Relaxed structures: PdPt3Te4

In PdPt3Te4, every Te atom was replaced by S or Se. Each began in the structure of PdPt3Te4, and the atoms and the lattice relaxed within its symmetry.

PdPt3Te4 (C2/m), relaxed in SOGGA (VASP):
{"group": "C2/m", "cell": {"a": 13.215, "b": 4.19, "c": 7.25, "beta": 123.25}, "sites": [["Pd", "2d", 0, 0.5, 0.5], ["Pt", "2a", 0, 0, 0], ["Pt", "4i", 0.2491, 0.5, 0.7454], ["Te", "4i", 0.1257, 0, 0.4588], ["Te", "4i", 0.1272, 0.5, 0.9613]]}

PdPt3Te4 (C2/m), relaxed in HSE03 (our DFT code):
{"group": "C2/m", "cell": {"a": 13.435, "b": 4.21, "c": 7.238, "beta": 122.43}, "sites": [["Pd", "2d", 0, 0.5, 0.5], ["Pt", "2a", 0, 0, 0], ["Pt", "4i", 0.2481, 0.5, 0.7421], ["Te", "4i", 0.127, 0, 0.4584], ["Te", "4i", 0.1293, 0.5, 0.9649]]}

PdPt3S4 (C2/m), unstable to distortion according to a learned potential, relaxed in SOGGA (VASP):
{"group": "C2/m", "cell": {"a": 11.856, "b": 3.396, "c": 6.598, "beta": 99.87}, "sites": [["Pd", "2d", 0, 0.5, 0.5], ["Pt", "2a", 0, 0, 0], ["Pt", "4i", 0.2485, 0.5, 0.7477], ["S", "4i", 0.1388, 0.5, 0.0153], ["S", "4i", 0.1412, 0, 0.518]]}

PdPt3S4 (C2/m), unstable to distortion according to a learned potential, relaxed in r2SCAN (our DFT code):
{"group": "C2/m", "cell": {"a": 12.099, "b": 3.418, "c": 6.635, "beta": 96.81}, "sites": [["Pd", "2d", 0, 0.5, 0.5], ["Pt", "2a", 0, 0, 0], ["Pt", "4i", 0.249, 0.5, 0.7472], ["S", "4i", 0.1373, 0.5, 0.0207], ["S", "4i", 0.1409, 0, 0.5263]]}

PdPt3S4 (C2/m), unstable to distortion according to a learned potential, relaxed in HSE06 (our DFT code):
{"group": "C2/m", "cell": {"a": 11.939, "b": 3.398, "c": 6.729, "beta": 97.9}, "sites": [["Pd", "2d", 0, 0.5, 0.5], ["Pt", "2a", 0, 0, 0], ["Pt", "4i", 0.2491, 0.5, 0.7466], ["S", "4i", 0.1377, 0.5, 0.0142], ["S", "4i", 0.1412, 0, 0.5208]]}

PdPt3Se4 (C2/m), unstable to distortion according to a learned potential, relaxed in SOGGA (VASP):
{"group": "C2/m", "cell": {"a": 12.161, "b": 3.784, "c": 7.039, "beta": 115.99}, "sites": [["Pd", "2d", 0, 0.5, 0.5], ["Pt", "2a", 0, 0, 0], ["Pt", "4i", 0.2494, 0.5, 0.747], ["Se", "4i", 0.1312, 0.5, 0.9728], ["Se", "4i", 0.1334, 0, 0.4771]]}
